Relaxed structures: PdAl

In PdAl, a fraction x of the Al atoms was replaced by Mg. Every composition used one cell of 8 atoms with 4 of these sites, and the atoms and the lattice relaxed.

PdAl (Pm-3m), relaxed in MS1 (VASP):
{"group": "Pm-3m", "cell": {"a": 3.045}, "sites": [["Al", "1b", 0.5, 0.5, 0.5], ["Pd", "1a", 0, 0, 0]]}

Pd4MgAl3 (Im-3m), relaxed in PBEsol (VASP):
{"group": "Im-3m", "cell": {"a": 6.126}, "sites": [["Al", "6b", 0, 0, 0.5], ["Mg", "2a", 0, 0, 0], ["Pd", "8c", 0.25, 0.25, 0.25]]}

Pd2MgAl (P4/mmm), relaxed in r2SCAN (VASP):
{"group": "P4/mmm", "cell": {"a": 4.422, "c": 3.028}, "sites": [["Al", "1b", 0, 0, 0.5], ["Mg", "1d", 0.5, 0.5, 0.5], ["Pd", "2f", 0, 0.5, 0]]}

Pd2MgAl (P4/mmm), relaxed in PBEsol (VASP):
{"group": "P4/mmm", "cell": {"a": 4.412, "c": 3.016}, "sites": [["Al", "1b", 0, 0, 0.5], ["Mg", "1d", 0.5, 0.5, 0.5], ["Pd", "2f", 0, 0.5, 0]]}

Pd2MgAl (P4/mmm), relaxed in MS1 (VASP):
{"group": "P4/mmm", "cell": {"a": 4.42, "c": 3.016}, "sites": [["Al", "1b", 0, 0, 0.5], ["Mg", "1d", 0.5, 0.5, 0.5], ["Pd", "2f", 0, 0.5, 0]]}

Pd2MgAl (P4/mmm), relaxed in LAK (VASP):
{"group": "P4/mmm", "cell": {"a": 4.486, "c": 3.073}, "sites": [["Al", "1b", 0, 0, 0.5], ["Mg", "1d", 0.5, 0.5, 0.5], ["Pd", "2f", 0, 0.5, 0]]}

Pd4Mg3Al (Im-3m), relaxed in PBEsol (VASP):
{"group": "Im-3m", "cell": {"a": 6.222}, "sites": [["Al", "2a", 0, 0, 0], ["Mg", "6b", 0, 0, 0.5], ["Pd", "8c", 0.25, 0.25, 0.25]]}

PdMg (Pm-3m), relaxed in r2SCAN (VASP):
{"group": "Pm-3m", "cell": {"a": 3.152}, "sites": [["Mg", "1b", 0.5, 0.5, 0.5], ["Pd", "1a", 0, 0, 0]]}

PdMg (Pm-3m), relaxed in MS1 (VASP):
{"group": "Pm-3m", "cell": {"a": 3.149}, "sites": [["Mg", "1b", 0.5, 0.5, 0.5], ["Pd", "1a", 0, 0, 0]]}

PdMg (Pm-3m), relaxed in LAK (VASP):
{"group": "Pm-3m", "cell": {"a": 3.203}, "sites": [["Mg", "1b", 0.5, 0.5, 0.5], ["Pd", "1a", 0, 0, 0]]}
